WHf2Si2C5 (R3m)

WHf2Si2C5 was modelled from WTi2Si2C5 (R3m; itself made from SiC by substitution) by replacing Ti by Hf.

How was it computed?
VASP relaxed the cell in r2SCAN, with PBE PAW potentials (C, Si, Hf_pv, W_sv), a 520 eV cutoff, Gaussian smearing of 0.1 eV. A copy was also relaxed with PBEsol (Quantum ESPRESSO) and the machine-learned potential PET-OMAD-S.

Computing times, on virtual CPUs of a shared Intel Xeon server
Method | k-points | One run
r2SCAN (VASP) | 11×11×11 | not given
PBEsol (Quantum ESPRESSO) | 11×11×11 | 10 min on 8 CPUs
PET-OMAD-S | n/a | under 1 s on 1 CPU
One run is the wall time to compute the 10-atom cell from scratch, at fixed geometry with those k-points, plus any analysis of its bands, orbitals and charges, which differs between methods.

The formation energy's elemental references include diamond-cubic C. The density of states is a broadened average over interpolated bands, and can be 20% or more from the value at the Fermi level itself.

What does the calculation predict?
Formation energy (eV/atom): r2SCAN gives −0.033, PBEsol gives 0.102, PET-OMAD-S gives 0.105
Volume per atom (Å³): r2SCAN gives 13.02, PBEsol gives 12.89, PET-OMAD-S gives 12.95
Bulk modulus (GPa): PET-OMAD-S gives 183
Density of states at E_F (states/eV per atom): r2SCAN gives 0.21, PBEsol gives 0.26

It has no band gap in r2SCAN.

What is known of its stability?
At 0 K, PET-OMAD-S finds no imaginary vibration in a supercell of 40 atoms.

Where are the atoms?
The crystal is trigonal (R3m). Its primitive cell in POSCAR format:
WHf2Si2C5
1.0
1.6387 2.8383 0
-1.6387 2.8383 0
0 -1.8922 14.0021
C Si Hf W
5 2 2 1
Direct
0.9942 0.9942 0.9826
0.602 0.602 0.8061
0.195 0.195 0.585
0.8032 0.8032 0.4097
0.4031 0.4031 0.2093
0.9496 0.9496 0.8487
0.1505 0.1505 0.4514
0.5497 0.5497 0.6491
0.3495 0.3495 0.0485
0.7532 0.7532 0.2597